Relaxed structures: Ba2YTi3O8

One point defect at a time was put into Ba2YTi3O8: O vacancy (site 3 of 3); Ti vacancy (5-fold site). The perfect cell has 28 atoms. Its lattice was held, and the atoms relaxed.

Ba2YTi3O8 (P4/mmm), relaxed in PBE (VASP):
{"group": "P4/mmm", "cell": {"a": 3.992, "c": 11.548}, "sites": [["Ba", "2h", 0.5, 0.5, 0.1706], ["O", "2f", 0, 0.5, 0], ["O", "2g", 0, 0, 0.1831], ["O", "4i", 0, 0.5, 0.372], ["Ti", "1a", 0, 0, 0], ["Ti", "2g", 0, 0, 0.3533], ["Y", "1d", 0.5, 0.5, 0.5]]}

A neutral O vacancy (site 3 of 3) in Ba2YTi3O8 (P4/mmm), 28-atom cell, relaxed in PBE (VASP):
27
Lattice="-3.9924 3.9924 0 -3.9924 -3.9924 0 3.9924 0 11.548" pbc="T T T"
O -3.992 -2.02 0.02
O -6.012 0 0.02
O -1.972 0 0.02
O -3.992 2.02 0.02
Ba -1.996 -1.996 1.991
Ba -1.996 1.996 1.991
O -3.992 0 2.099
Ti -3.992 0 4.121
O -3.992 -2.008 4.281
O -6 0 4.281
O -1.985 0 4.281
Ti 0 0 4.321
O -3.992 2.008 4.281
Y -1.996 -1.996 5.78
Y -1.996 1.996 5.78
O 0 -1.997 7.273
Ti -3.992 0 7.345
O -1.997 0 7.273
O 1.997 0 7.273
O 0 1.997 7.273
Ti 0 0 7.395
O -3.992 0 9.445
Ba -1.996 -1.996 9.529
O 0 0 9.493
Ba -1.996 1.996 9.529
Ti -3.992 0 11.352
Ti 0 0 11.538

A neutral Ti vacancy (5-fold site) in Ba2YTi3O8 (P4/mmm), 28-atom cell, relaxed in PBE (VASP):
27
Lattice="-3.9924 3.9924 0 -3.9924 -3.9924 0 3.9924 0 11.548" pbc="T T T"
Ti 0 0 0.127
O 0 0 1.894
Ba -1.996 -1.996 2.073
O -3.992 0 2.069
Ba -1.996 1.996 2.073
Ti -3.992 0 3.967
O -3.992 -1.85 4.447
O -5.843 0 4.447
O -2.142 0 4.447
O -3.992 1.85 4.447
Y -1.996 -1.996 5.611
Y -1.996 1.996 5.611
O 0 -1.992 7.224
O -1.992 0 7.224
O 1.992 0 7.224
O 0 1.992 7.224
Ti -3.992 0 7.558
Ti 0 0 7.553
O -3.992 0 9.359
O 0 0 9.413
Ba -1.996 -1.996 9.583
Ba -1.996 1.996 9.583
O 0 -1.984 11.502
O -1.984 0 11.502
Ti 0 0 11.526
O 1.984 0 11.502
O 0 1.984 11.502
